Relaxed structures: Y2TaNbO8

Biaxial strain was applied to Y2TaNbO8 in the (001) plane. Positive strain is tensile. Indices refer to the conventional cell of the ordered crystal (C2). The atoms and the rest of the lattice relaxed, so that the only stress is the imposed one.

Y2TaNbO8 (C2), -2% biaxial strain in the (001) plane, relaxed in PBEsol (VASP):
{"group": "C2", "cell": {"a": 6.82, "b": 10.682, "c": 5.05, "beta": 129.61}, "sites": [["Nb", "2a", 0, 0.3992, 0], ["O", "4c", 0.1552, 0.2872, 0.9071], ["O", "4c", 0.156, 0.7138, 0.4083], ["O", "4c", 0.2396, 0.4693, 0.4634], ["O", "4c", 0.2461, 0.5314, 0.9675], ["Ta", "2b", 0, 0.5982, 0.5], ["Y", "2a", 0, 0.8685, 0], ["Y", "2b", 0, 0.131, 0.5]]}

Y2TaNbO8 (C2), -1% biaxial strain in the (001) plane, relaxed in PBEsol (VASP):
{"group": "C2", "cell": {"a": 6.89, "b": 10.791, "c": 5.047, "beta": 130.2}, "sites": [["Nb", "2a", 0, 0.3978, 0], ["O", "4c", 0.1565, 0.2884, 0.9082], ["O", "4c", 0.1571, 0.7125, 0.4094], ["O", "4c", 0.2398, 0.4695, 0.4623], ["O", "4c", 0.247, 0.5312, 0.967], ["Ta", "2b", 0, 0.5995, 0.5], ["Y", "2a", 0, 0.8688, 0], ["Y", "2b", 0, 0.1309, 0.5]]}

Y2TaNbO8 (C2), +1% biaxial strain in the (001) plane, relaxed in PBEsol (VASP):
{"group": "C2", "cell": {"a": 7.029, "b": 11.009, "c": 5.05, "beta": 131.4}, "sites": [["Nb", "2a", 0, 0.3947, 0], ["O", "4c", 0.1589, 0.2907, 0.9101], ["O", "4c", 0.1589, 0.7101, 0.4111], ["O", "4c", 0.2408, 0.4694, 0.4586], ["O", "4c", 0.2495, 0.5312, 0.9645], ["Ta", "2b", 0, 0.6025, 0.5], ["Y", "2a", 0, 0.8694, 0], ["Y", "2b", 0, 0.1305, 0.5]]}

Y2TaNbO8 (C2), +2% biaxial strain in the (001) plane, relaxed in PBEsol (VASP):
{"group": "C2", "cell": {"a": 7.099, "b": 11.118, "c": 5.057, "beta": 132.05}, "sites": [["Nb", "2a", 0, 0.3925, 0], ["O", "4c", 0.1601, 0.7092, 0.4119], ["O", "4c", 0.1603, 0.2915, 0.9109], ["O", "4c", 0.2419, 0.4691, 0.4553], ["O", "4c", 0.2487, 0.0316, 0.0382], ["Ta", "2b", 0, 0.6046, 0.5], ["Y", "2a", 0, 0.87, 0], ["Y", "2b", 0, 0.1301, 0.5]]}

Y2TaNbO8 (C2), +2% biaxial strain in the (001) plane, other dimensions held, relaxed in PBEsol (VASP):
{"group": "C2", "cell": {"a": 7.099, "b": 11.118, "c": 5.09, "beta": 131.35}, "sites": [["Nb", "2a", 0, 0.3946, 0], ["O", "4c", 0.1573, 0.7083, 0.4089], ["O", "4c", 0.1575, 0.2924, 0.9082], ["O", "4c", 0.241, 0.4685, 0.4553], ["O", "4c", 0.25, 0.0323, 0.0387], ["Ta", "2b", 0, 0.6025, 0.5], ["Y", "2a", 0, 0.8697, 0], ["Y", "2b", 0, 0.1302, 0.5]]}
